Relaxed structures from a DFT study of Zr on Ga's site in GaP (F-43m)

They can include metastable forms and reference structures, such as a clean host or a free molecule. Learned potentials proposed many of the starting structures, and made any amorphous part.

A periodic cell (Ga26P27Zr, charge -1, net moment 2 μB), relaxed in HSE06:
54
Lattice="-8.178 0 8.178 0 8.178 8.178 -8.178 8.178 0" pbc="T T T"
P -4.088 4.09 4.09
P -6.815 6.813 4.082
P -9.543 9.54 4.081
Ga -8.18 8.18 5.442
Ga -8.164 13.61 5.449
Ga -5.453 5.459 5.455
Ga -10.904 10.895 5.451
P -6.811 4.09 6.813
P -9.54 6.817 6.816
P -4.08 6.812 6.817
P -12.275 9.54 6.813
P -6.813 9.536 6.815
P -9.542 12.26 6.813
Zr -8.18 0.014 8.175
Ga -8.177 5.449 8.178
Ga -10.914 8.18 8.177
Ga -5.44 8.18 8.18
Ga -13.612 10.92 8.189
Ga -8.178 10.906 8.178
Ga -10.906 13.611 8.192
Ga -5.446 13.61 8.166
P -9.542 4.09 9.545
P -12.273 6.813 9.541
P -6.814 6.818 9.542
P -9.54 9.536 9.543
P -4.078 9.54 9.546
P -12.267 12.271 9.54
P -6.811 12.26 9.545
P -14.911 9.635 9.623
P -9.593 14.916 9.597
Ga -10.901 5.459 10.903
Ga -13.615 8.193 10.919
Ga -8.176 8.18 10.916
Ga -16.344 10.921 10.922
Ga -10.904 10.91 10.903
Ga -5.45 10.894 10.906
Ga -13.625 13.635 10.907
Ga -8.191 13.609 10.911
Ga -10.902 16.33 10.905
P -9.538 6.812 12.277
P -6.81 9.54 12.278
P -12.267 9.55 12.266
P -14.992 12.271 12.266
P -9.543 12.27 12.269
P -12.266 15.01 12.267
Ga -10.92 8.193 13.614
Ga -13.631 10.91 13.63
Ga -8.188 10.924 13.611
Ga -10.908 13.635 13.626
Ga -13.629 16.33 13.632
P -9.629 9.642 14.904
P -14.936 14.915 14.94
P -12.265 12.27 14.993
Ga -10.922 10.923 16.347

A periodic cell (Ga26P27Zr, charge -3, net moment 2 μB), relaxed in HSE06:
54
Lattice="-8.178 0 8.178 0 8.178 8.178 -8.178 8.178 0" pbc="T T T"
Ga -2.748 2.795 0.069
P -6.825 6.83 4.044
P -4.101 4.089 4.077
P -9.542 9.539 4.082
Ga -8.105 2.796 5.432
Ga -5.477 5.468 5.436
Ga -8.166 8.175 5.445
Ga -2.723 2.732 5.456
Ga -2.188 7.674 5.987
P -6.77 4.1 6.838
P -9.531 6.805 6.825
P -12.274 9.539 6.815
P -6.801 9.542 6.82
P -9.546 12.29 6.81
P -4.146 6.722 6.873
Ga -8.161 5.446 8.196
Ga -10.91 8.175 8.191
Ga -5.441 8.164 8.182
Ga -13.637 10.87 8.248
Ga -8.183 10.921 8.172
Ga -10.925 13.593 8.264
P -9.545 15.072 9.427
P -12.312 6.832 9.532
P -15.025 9.494 9.51
P -6.829 12.306 9.528
P -9.52 4.098 9.585
P -6.789 6.806 9.565
P -9.535 9.542 9.555
P -4.081 9.536 9.561
P -12.244 12.186 9.616
Ga -8.249 13.718 10.816
Ga -10.921 5.468 10.879
Ga -8.172 8.165 10.913
Ga -13.599 8.296 10.937
Ga -16.288 10.87 10.897
Ga -5.472 10.899 10.884
Ga -13.604 13.585 10.929
Ga -10.876 16.303 10.886
Ga -10.925 10.81 11.036
P -9.479 6.721 12.207
P -9.495 12.305 12.221
P -6.794 9.535 12.275
P -14.915 12.185 12.289
P -12.25 14.983 12.285
P -12.118 9.333 12.415
Ga -13.498 10.809 13.608
Ga -16.269 13.591 13.607
Ga -10.889 13.581 13.644
Ga -13.648 16.303 13.66
P -10.01 10.048 14.519
P -12.314 12.306 15.04
P -15.11 15.071 14.989
Zr -8.575 8.624 15.959
Ga -13.719 13.719 16.287

A periodic cell (Ga26P27Zr, charge -2, net moment 3 μB), relaxed in HSE06:
54
Lattice="-8.178 0 8.178 0 8.178 8.178 -8.178 8.178 0" pbc="T T T"
Ga -2.757 2.757 0.004
P -4.085 4.091 4.093
P -6.813 6.81 4.083
P -9.538 9.539 4.085
Ga -8.169 2.756 5.421
Ga -2.734 8.138 5.44
Ga -8.171 8.178 5.446
Ga -5.456 5.457 5.466
Ga -10.898 10.897 5.46
P -6.8 4.074 6.822
P -9.535 6.813 6.822
P -4.077 6.795 6.831
P -12.274 9.539 6.818
P -6.805 9.54 6.82
P -9.537 12.27 6.818
Ga -8.173 5.436 8.183
Ga -10.911 8.178 8.185
Ga -5.435 8.176 8.183
Ga -13.622 10.894 8.222
Ga -8.171 10.914 8.184
Ga -10.881 13.624 8.218
P -12.277 6.81 9.541
P -6.808 6.811 9.547
P -9.536 9.54 9.549
P -12.263 12.26 9.547
P -9.534 4.074 9.555
P -4.07 9.534 9.554
P -14.937 9.569 9.6
P -6.807 12.274 9.55
P -9.545 14.957 9.562
Ga -10.893 5.457 10.897
Ga -13.634 8.186 10.904
Ga -8.172 8.177 10.918
Ga -16.314 10.894 10.914
Ga -10.907 10.902 10.929
Ga -5.449 10.891 10.906
Ga -13.618 13.618 10.914
Ga -8.195 13.637 10.894
Ga -10.88 16.31 10.902
P -9.525 6.795 12.274
P -12.265 9.52 12.267
P -6.801 9.535 12.283
P -14.983 12.259 12.268
P -9.535 12.279 12.262
P -12.261 15.003 12.274
Ga -13.605 10.901 13.625
Ga -16.316 13.622 13.646
Ga -10.902 13.615 13.633
Ga -13.637 16.31 13.653
P -9.738 9.729 14.792
P -12.275 12.281 15.002
P -14.982 14.958 14.985
Zr -8.294 8.317 16.243
Ga -13.648 13.64 16.337

A periodic cell (Ga26P27Zr, charge +1), relaxed in DD-RSH-CAM:
54
Lattice="-8.178 0 8.178 0 8.178 8.178 -8.178 8.178 0" pbc="T T T"
Ga -2.735 2.746 0.03
Ga -5.399 5.412 0.021
Ga -5.455 2.745 2.726
Ga -0.03 2.756 2.742
Ga -2.773 0.052 2.769
Ga -8.162 5.412 2.778
P -4.09 4.099 4.088
P -6.818 6.828 4.09
P -9.539 9.552 4.099
Ga -5.408 0.052 5.406
Ga -8.152 2.744 5.445
Ga -2.726 2.743 5.449
Ga -0.025 5.413 5.398
Ga -5.451 5.464 5.445
Ga -2.737 8.178 5.442
Ga -10.895 5.463 5.462
Ga -8.18 8.185 5.458
Ga -5.459 10.901 5.46
P -6.815 4.111 6.812
P -9.539 6.824 6.817
P -4.096 6.827 6.813
P -6.818 9.544 6.817
P -12.253 9.552 6.815
P -9.536 12.27 6.818
Ga -5.434 2.757 8.144
Ga -2.78 5.412 8.149
Ga -8.179 5.467 8.177
Ga -10.897 8.185 8.176
Ga -5.46 8.184 8.178
Ga -8.179 10.902 8.177
Zr -8.149 16.203 8.206
P -9.543 4.111 9.542
P -12.264 6.828 9.54
P -6.818 6.824 9.538
P -9.539 9.544 9.538
P -4.105 9.553 9.539
P -6.823 12.273 9.535
P -14.96 9.614 9.568
P -12.281 12.255 9.55
P -9.675 14.894 9.659
Ga -10.91 5.464 10.907
Ga -5.462 5.465 10.893
Ga -13.607 8.181 10.926
Ga -8.178 8.184 10.896
Ga -10.896 10.901 10.896
P -9.542 6.827 12.262
P -12.261 9.558 12.273
P -6.819 9.552 12.254
P -14.982 12.255 12.253
P -9.55 12.25 12.287
P -12.266 14.988 12.267
P -14.87 14.894 14.863
P -9.546 9.579 14.994
P -12.247 12.25 14.985

A periodic cell (Ga26P27Zr, net moment 1 μB), relaxed in DD-RSH-CAM:
54
Lattice="-8.178 0 8.178 0 8.178 8.178 -8.178 8.178 0" pbc="T T T"
Ga -2.755 0.032 2.748
Ga -5.456 2.739 2.724
P -4.092 4.103 4.087
P -6.824 6.83 4.074
P -9.542 9.555 4.087
Ga -5.427 0.031 5.425
Ga -2.728 2.74 5.449
Ga -8.175 2.755 5.442
Ga -10.901 5.462 5.45
Ga -5.456 5.475 5.441
Ga -8.183 8.188 5.445
Ga -5.456 10.905 5.452
P -6.814 4.115 6.804
P -9.542 6.826 6.812
P -4.091 6.828 6.812
P -6.82 9.545 6.813
P -12.266 9.557 6.815
P -9.545 12.276 6.817
Ga -10.907 2.749 8.184
Ga -5.451 2.754 8.166
Ga -13.581 5.414 8.174
Ga -2.775 5.423 8.176
Ga -8.181 5.465 8.175
Ga -10.908 8.188 8.172
Ga -5.454 8.188 8.177
Ga -8.181 10.91 8.175
Zr -8.17 16.243 8.176
P -9.549 4.115 9.546
P -12.271 6.827 9.537
P -6.819 6.827 9.54
P -9.541 9.545 9.538
P -4.096 9.556 9.537
P -12.288 12.258 9.543
P -6.817 12.275 9.534
P -14.969 9.63 9.568
P -9.663 14.901 9.638
Ga -8.19 2.757 10.911
Ga -10.908 5.475 10.909
Ga -5.46 5.463 10.9
Ga -13.63 8.199 10.9
Ga -8.179 8.188 10.906
Ga -10.907 10.906 10.896
Ga -8.183 13.606 10.929
P -9.539 6.829 12.276
P -12.27 9.55 12.263
P -6.82 9.555 12.266
P -14.991 12.263 12.259
P -9.549 12.26 12.27
P -12.269 15.003 12.265
Ga -8.181 5.429 13.601
Ga -10.912 8.199 13.625
P -14.869 14.891 14.89
P -9.571 9.62 14.962
P -12.247 12.251 14.983

A periodic cell (Ga26P27Zr, charge -1, net moment 2 μB), relaxed in DD-RSH-CAM:
54
Lattice="-8.178 0 8.178 0 8.178 8.178 -8.178 8.178 0" pbc="T T T"
P -4.088 4.09 4.09
P -6.816 6.813 4.082
P -9.543 9.54 4.08
Ga -8.18 8.179 5.442
Ga -8.165 13.61 5.45
Ga -5.452 5.459 5.455
Ga -10.905 10.894 5.45
P -6.811 4.091 6.813
P -9.54 6.818 6.816
P -4.079 6.813 6.818
P -12.275 9.54 6.812
P -6.813 9.536 6.815
P -9.543 12.259 6.813
Zr -8.18 0.018 8.174
Ga -8.177 5.449 8.179
Ga -10.914 8.179 8.176
Ga -5.44 8.179 8.18
Ga -13.612 10.919 8.187
Ga -8.178 10.905 8.178
Ga -10.905 13.611 8.191
Ga -5.446 13.609 8.167
P -9.543 4.091 9.546
P -12.274 6.813 9.54
P -6.814 6.818 9.542
P -9.54 9.536 9.543
P -4.078 9.539 9.546
P -12.268 12.271 9.54
P -6.811 12.259 9.545
P -14.915 9.632 9.619
P -9.587 14.919 9.591
Ga -10.901 5.459 10.903
Ga -13.615 8.192 10.918
Ga -8.175 8.179 10.916
Ga -16.346 10.92 10.922
Ga -10.904 10.91 10.903
Ga -5.449 10.893 10.907
Ga -13.625 13.636 10.908
Ga -8.19 13.608 10.911
Ga -10.9 16.33 10.903
P -9.538 6.813 12.277
P -6.81 9.54 12.278
P -12.268 9.552 12.266
P -14.991 12.272 12.265
P -9.544 12.271 12.27
P -12.266 15.011 12.267
Ga -10.92 8.192 13.614
Ga -13.631 10.91 13.63
Ga -8.186 10.923 13.612
Ga -10.909 13.636 13.627
Ga -13.63 16.33 13.634
P -9.626 9.64 14.907
P -14.942 14.919 14.946
P -12.265 12.27 14.992
Ga -10.922 10.923 16.349

A periodic cell (Ga26P27Zr, charge -3, net moment 2 μB), relaxed in DD-RSH-CAM:
54
Lattice="-8.178 0 8.178 0 8.178 8.178 -8.178 8.178 0" pbc="T T T"
Ga -2.747 2.793 0.072
P -6.825 6.833 4.038
P -4.101 4.088 4.077
P -9.542 9.54 4.082
Ga -8.102 2.793 5.433
Ga -5.481 5.468 5.432
Ga -8.165 8.175 5.444
Ga -2.722 2.733 5.457
Ga -2.195 7.673 5.979
P -6.766 4.099 6.841
P -9.532 6.806 6.824
P -12.275 9.54 6.815
P -6.8 9.547 6.817
P -9.547 12.297 6.809
P -4.151 6.723 6.873
Ga -8.161 5.446 8.196
Ga -10.911 8.176 8.192
Ga -5.444 8.167 8.182
Ga -8.185 10.923 8.171
Ga -13.64 10.864 8.253
Ga -10.924 13.598 8.266
P -9.532 15.086 9.411
P -12.318 6.835 9.532
P -15.032 9.477 9.504
P -6.829 12.309 9.528
P -9.516 4.097 9.589
P -6.788 6.805 9.566
P -9.538 9.547 9.555
P -4.08 9.533 9.564
P -12.24 12.183 9.618
Ga -8.251 13.723 10.811
Ga -10.925 5.468 10.875
Ga -8.171 8.168 10.91
Ga -13.596 8.3 10.94
Ga -16.284 10.864 10.895
Ga -5.473 10.899 10.883
Ga -13.602 13.582 10.93
Ga -10.87 16.3 10.884
Ga -10.928 10.802 11.046
P -9.48 6.722 12.202
P -9.492 12.304 12.218
P -6.791 9.532 12.277
P -14.913 12.182 12.292
P -12.248 14.982 12.287
P -12.105 9.312 12.429
Ga -13.488 10.802 13.605
Ga -16.268 13.596 13.608
Ga -10.888 13.576 13.646
Ga -13.651 16.3 13.665
P -10.016 10.045 14.513
P -12.317 12.306 15.043
P -15.126 15.085 15.002
Zr -8.573 8.639 15.96
Ga -13.725 13.724 16.285

A periodic cell (Ga26P27Zr, charge -2, net moment 3 μB), relaxed in DD-RSH-CAM:
54
Lattice="-8.178 0 8.178 0 8.178 8.178 -8.178 8.178 0" pbc="T T T"
Ga -2.756 2.758 0.005
Ga -5.458 8.183 2.724
P -4.085 4.092 4.093
P -6.813 6.81 4.084
P -9.538 9.54 4.086
Ga -8.168 2.757 5.421
Ga -2.734 8.135 5.439
Ga -8.17 8.178 5.448
Ga -5.457 5.456 5.467
Ga -10.899 10.897 5.46
P -6.799 4.075 6.823
P -9.534 6.813 6.823
P -4.078 6.795 6.831
P -12.274 9.539 6.819
P -6.804 9.541 6.819
P -9.537 12.269 6.817
Ga -8.172 5.435 8.184
Ga -10.91 8.178 8.185
Ga -5.436 8.176 8.182
Ga -13.623 10.894 8.221
Ga -8.17 10.912 8.185
Ga -10.88 13.623 8.216
P -12.276 6.811 9.541
P -6.808 6.812 9.546
P -9.536 9.541 9.55
P -12.263 12.262 9.547
P -9.534 4.074 9.557
P -4.069 9.534 9.554
P -14.944 9.565 9.594
P -6.807 12.274 9.55
P -9.544 14.958 9.561
Ga -10.893 5.457 10.896
Ga -8.172 8.177 10.917
Ga -16.315 10.893 10.913
Ga -10.907 10.902 10.928
Ga -5.448 10.89 10.906
Ga -13.619 13.619 10.913
Ga -8.191 13.637 10.894
Ga -10.88 16.313 10.903
P -9.525 6.795 12.273
P -12.267 9.52 12.265
P -6.8 9.535 12.283
P -14.983 12.26 12.267
P -9.536 12.282 12.261
P -12.261 15.004 12.274
Ga -13.606 10.901 13.624
Ga -16.319 13.621 13.645
Ga -10.901 13.616 13.634
Ga -13.636 16.313 13.654
P -9.733 9.724 14.796
P -12.276 12.283 15.002
P -14.984 14.959 14.985
Zr -8.293 8.31 16.244
Ga -13.649 13.64 16.34
